Relaxed structures: YTl

In YTl, a fraction x of the Tl atoms was replaced by Mg. Every composition used one cell of 6 atoms with 3 of these sites, and the atoms and the lattice relaxed.

YTl (R-3m), relaxed in WC (SIESTA):
{"group": "R-3m", "cell": {"a": 5.304, "c": 6.5}, "sites": [["Tl", "3a", 0, 0, 0], ["Y", "3b", 0, 0, 0.5]]}

Y3MgTl2 (P-3m1), relaxed in LDA (VASP):
{"group": "P-3m1", "cell": {"a": 5.195, "c": 6.445}, "sites": [["Mg", "1a", 0, 0, 0], ["Tl", "2d", "1/3", "2/3", 0.7074], ["Y", "1b", 0, 0, 0.5], ["Y", "2d", "1/3", "2/3", 0.1977]]}

Y3MgTl2 (P-3m1), relaxed in WC (SIESTA):
{"group": "P-3m1", "cell": {"a": 5.27, "c": 6.52}, "sites": [["Mg", "1a", 0, 0, 0], ["Tl", "2d", "1/3", "2/3", 0.7061], ["Y", "1b", 0, 0, 0.5], ["Y", "2d", "1/3", "2/3", 0.1966]]}

Y3Mg2Tl (P-3m1), relaxed in LDA (VASP):
{"group": "P-3m1", "cell": {"a": 5.229, "c": 6.396}, "sites": [["Mg", "2d", "1/3", "2/3", 0.1514], ["Tl", "1b", 0, 0, 0.5], ["Y", "1a", 0, 0, 0], ["Y", "2d", "1/3", "2/3", 0.6661]]}

Y3Mg2Tl (P-3m1), relaxed in WC (SIESTA):
{"group": "P-3m1", "cell": {"a": 5.297, "c": 6.488}, "sites": [["Mg", "2d", "1/3", "2/3", 0.1511], ["Tl", "1b", 0, 0, 0.5], ["Y", "1a", 0, 0, 0], ["Y", "2d", "1/3", "2/3", 0.6644]]}

YMg (R-3m), relaxed in PBEsol (Quantum ESPRESSO):
{"group": "R-3m", "cell": {"a": 5.317, "c": 6.502}, "sites": [["Mg", "3a", 0, 0, 0], ["Y", "3b", 0, 0, 0.5]]}

YMg (R-3m), relaxed in LDA (VASP):
{"group": "R-3m", "cell": {"a": 5.246, "c": 6.411}, "sites": [["Mg", "3a", 0, 0, 0], ["Y", "3b", 0, 0, 0.5]]}

YMg (R-3m), relaxed in WC (SIESTA):
{"group": "R-3m", "cell": {"a": 5.317, "c": 6.508}, "sites": [["Mg", "3a", 0, 0, 0], ["Y", "3b", 0, 0, 0.5]]}
